Relaxed structures: ZnAl4GeN6

One point defect at a time was put into ZnAl4GeN6: N vacancy (site 3 of 4); Al vacancy (site 1 of 2); Zn-on-Al antisite (site 2 of 2). The perfect cell has 36 atoms. Its lattice was held, and the atoms relaxed.

ZnAl4GeN6 (Cm), relaxed in r2SCAN:
{"group": "Cm", "cell": {"a": 5.421, "b": 9.392, "c": 5.064, "beta": 90.05}, "sites": [["Al", "4b", 0.1673, 0.1672, 0.4993], ["Al", "4b", 0.3343, 0.3317, 0.9849], ["Ge", "2a", 0.1683, 0.5, 0.4984], ["N", "2a", 0.188, 0.5, 0.8631], ["N", "2a", 0.3383, 0, 0.3951], ["N", "4b", 0.155, 0.1779, 0.8649], ["N", "4b", 0.3319, 0.3358, 0.3669], ["Zn", "2a", 0.3284, 0, 0.9872]]}

A neutral N vacancy (site 3 of 4) in ZnAl4GeN6 (Cm), 36-atom cell, spin-polarized, relaxed in r2SCAN:
35
Lattice="2.7086 -4.696 5.0631 2.7086 4.696 5.0631 -5.4232 0 5.0664" pbc="T T T"
N -1.828 0 3.053
N 0.898 -1.555 3.171
N 0.898 1.555 3.171
Al 0.909 -1.536 5.094
Zn -1.788 0 5.123
Al 0.909 1.536 5.094
N 1.865 -2.974 5.742
N 1.865 2.974 5.742
N -0.811 -1.645 5.763
N -3.742 0 5.757
N -0.811 1.645 5.763
Ge 1.769 0 7.531
Al 1.783 -3.105 7.598
Al -0.89 -1.57 7.62
Ge -3.634 0 7.613
Al -0.89 1.57 7.62
Al 1.783 3.105 7.598
N -1.839 0 8.12
N 3.586 0 8.158
N -1.806 -3.15 8.272
N 0.893 -1.574 8.322
N 0.893 1.574 8.322
N -1.806 3.15 8.272
Al -1.815 -3.105 10.206
Al 0.911 -1.586 10.22
Zn -1.792 0 10.166
Zn 3.631 0 10.194
Al 0.911 1.586 10.22
Al -1.815 3.105 10.206
N -0.851 -1.651 10.817
N 1.695 0 10.841
N -0.851 1.651 10.817
Al -0.92 -1.552 12.672
Ge 1.794 0 12.683
Al -0.92 1.552 12.672

A neutral N vacancy (site 3 of 4) in ZnAl4GeN6 (Cm), 36-atom cell, spin-polarized, relaxed in PBEsol:
35
Lattice="2.7102 -4.6991 5.0682 2.7102 4.6991 5.0682 -5.4286 0 5.0726" pbc="T T T"
N -1.831 0 3.07
N 0.899 -1.552 3.176
N 0.899 1.552 3.176
Al 0.915 -1.532 5.103
Zn -1.789 0 5.125
Al 0.915 1.532 5.103
N 1.862 -2.987 5.746
N 1.862 2.987 5.746
N -0.814 -1.637 5.767
N -3.734 0 5.758
N -0.814 1.637 5.767
Ge 1.767 0 7.53
Al 1.783 -3.11 7.609
Al -0.893 -1.57 7.629
Ge -3.636 0 7.618
Al -0.893 1.57 7.629
Al 1.783 3.11 7.609
N -1.843 0 8.139
N 3.583 0 8.173
N -1.81 -3.152 8.28
N 0.893 -1.575 8.33
N 0.893 1.575 8.33
N -1.81 3.152 8.28
Al -1.818 -3.107 10.215
Al 0.913 -1.588 10.231
Zn -1.797 0 10.174
Zn 3.631 0 10.201
Al 0.913 1.588 10.231
Al -1.818 3.107 10.215
N -0.858 -1.644 10.826
N 1.706 0 10.85
N -0.858 1.644 10.826
Al -0.925 -1.552 12.687
Ge 1.795 0 12.697
Al -0.925 1.552 12.687

A neutral Al vacancy (site 1 of 2) in ZnAl4GeN6 (Cm), 36-atom cell, spin-polarized, relaxed in r2SCAN:
35
Lattice="2.7086 -4.696 5.0631 2.7086 4.696 5.0631 -5.4232 0 5.0664" pbc="T T T"
N -1.827 0.009 3.062
N 0.918 -1.553 3.209
N 0.808 1.375 3.273
Al 0.893 -1.586 5.133
Zn -1.784 0.002 5.122
Al 0.898 1.581 5.14
N 1.859 -3.037 5.738
N -0.844 -1.671 5.753
N -3.725 0.002 5.776
N 1.688 -0.007 5.766
N -0.846 1.666 5.759
N 1.87 3.02 5.765
Al 1.812 -3.119 7.585
Al -0.908 -1.576 7.61
Ge -3.625 0.007 7.617
Ge 1.754 0.005 7.598
Al -0.925 1.562 7.599
Al 1.804 3.125 7.619
N -1.836 -0.006 8.136
N 3.463 0.215 8.245
N -1.802 -3.166 8.26
N 0.918 -1.546 8.257
N 0.891 1.545 8.274
N -1.588 3.151 8.346
Al -1.843 -3.161 10.194
Al 0.944 -1.579 10.19
Zn -1.801 0.029 10.217
Zn 3.655 -0.044 10.189
Al 0.894 1.582 10.201
Al -1.818 3.119 10.219
N -0.862 -1.642 10.516
N 1.692 0.001 10.819
N -0.841 1.669 10.82
Ge 1.798 -0.001 12.66
Al -0.887 1.598 12.656

A neutral Al vacancy (site 1 of 2) in ZnAl4GeN6 (Cm), 36-atom cell, spin-polarized, relaxed in PBEsol:
35
Lattice="2.7102 -4.6991 5.0682 2.7102 4.6991 5.0682 -5.4286 0 5.0726" pbc="T T T"
N -1.828 0.013 3.079
N 0.919 -1.554 3.213
N 0.808 1.379 3.274
Al 0.894 -1.584 5.134
Zn -1.787 0.001 5.125
Al 0.898 1.585 5.133
N 1.856 -3.049 5.743
N -0.851 -1.661 5.764
N -3.714 0.002 5.781
N 1.702 -0.004 5.77
N -0.853 1.657 5.763
N 1.865 3.037 5.774
Al 1.817 -3.126 7.603
Al -0.909 -1.578 7.636
Ge -3.634 0.013 7.632
Ge 1.776 0.008 7.615
Al -0.933 1.576 7.617
Al 1.802 3.13 7.636
N -1.84 -0.004 8.155
N -1.805 -3.173 8.265
N 0.923 -1.546 8.262
N 3.474 0.205 8.263
N 0.889 1.546 8.282
N -1.608 3.15 8.346
Al -1.841 -3.16 10.2
Al 0.937 -1.58 10.197
Zn -1.802 0.025 10.226
Zn 3.653 -0.044 10.182
Al 0.894 1.582 10.206
Al -1.821 3.124 10.206
N -0.874 -1.629 10.512
N 1.704 0.001 10.83
N -0.852 1.662 10.83
Ge 1.796 -0.019 12.684
Al -0.898 1.584 12.677

A neutral Zn-on-Al antisite (site 2 of 2) in ZnAl4GeN6 (Cm), 36-atom cell, spin-polarized, relaxed in r2SCAN:
36
Lattice="2.7086 -4.696 5.0631 2.7086 4.696 5.0631 -5.4232 0 5.0664" pbc="T T T"
N -1.839 -0.009 3.074
N 0.913 -1.548 3.21
N 0.912 1.539 3.216
Al 0.894 -1.567 5.129
Zn -1.79 0.011 5.126
Al 0.897 1.58 5.148
N -0.846 -1.657 5.729
N 1.774 -3.031 5.795
N -3.679 -0.067 5.793
N 1.693 0.001 5.764
N -0.844 1.667 5.752
N 1.868 3.027 5.751
Al 1.796 -3.13 7.63
Al -0.911 -1.573 7.588
Ge -3.618 -0.006 7.62
Ge 1.795 -0.003 7.614
Al -0.911 1.572 7.608
Al 1.804 3.125 7.607
N -1.803 -3.151 8.15
N -1.829 0 8.139
N 3.58 0.006 8.14
N 0.903 -1.541 8.276
N 0.909 1.542 8.268
N -1.797 3.157 8.275
Zn -1.82 -3.117 10.157
Al 0.901 -1.584 10.196
Zn -1.795 -0.005 10.187
Zn 3.648 -0.003 10.191
Al 0.895 1.578 10.203
Al -1.82 3.113 10.196
N 1.703 -0.008 10.802
N -0.856 1.659 10.793
N -0.814 -1.582 10.858
Al -0.912 -1.564 12.694
Ge 1.793 0.003 12.655
Al -0.908 1.567 12.651

A neutral Zn-on-Al antisite (site 2 of 2) in ZnAl4GeN6 (Cm), 36-atom cell, spin-polarized, relaxed in PBEsol:
36
Lattice="2.7102 -4.6991 5.0682 2.7102 4.6991 5.0682 -5.4286 0 5.0726" pbc="T T T"
N -1.842 -0.009 3.09
N 0.913 -1.549 3.212
N 0.913 1.539 3.219
Al 0.897 -1.572 5.133
Zn -1.792 0.011 5.129
Al 0.898 1.58 5.151
N -0.851 -1.649 5.734
N 1.777 -3.045 5.794
N -3.676 -0.06 5.794
N 1.705 0 5.767
N -0.85 1.659 5.756
N 1.863 3.038 5.755
Al 1.796 -3.135 7.635
Al -0.914 -1.574 7.599
Ge -3.621 -0.005 7.628
Ge 1.798 -0.003 7.622
Al -0.914 1.571 7.618
Al 1.803 3.129 7.617
N -1.806 -3.154 8.165
N -1.832 -0.001 8.16
N 3.582 0.006 8.158
N 0.903 -1.542 8.283
N 0.908 1.542 8.277
N -1.8 3.159 8.283
Zn -1.823 -3.114 10.172
Al 0.898 -1.585 10.204
Zn -1.797 -0.004 10.196
Zn 3.647 -0.003 10.198
Al 0.895 1.579 10.214
Al -1.824 3.119 10.206
N 1.712 -0.008 10.811
N -0.862 1.655 10.804
N -0.822 -1.58 10.864
Al -0.916 -1.565 12.705
Ge 1.793 0.003 12.67
Al -0.911 1.566 12.668
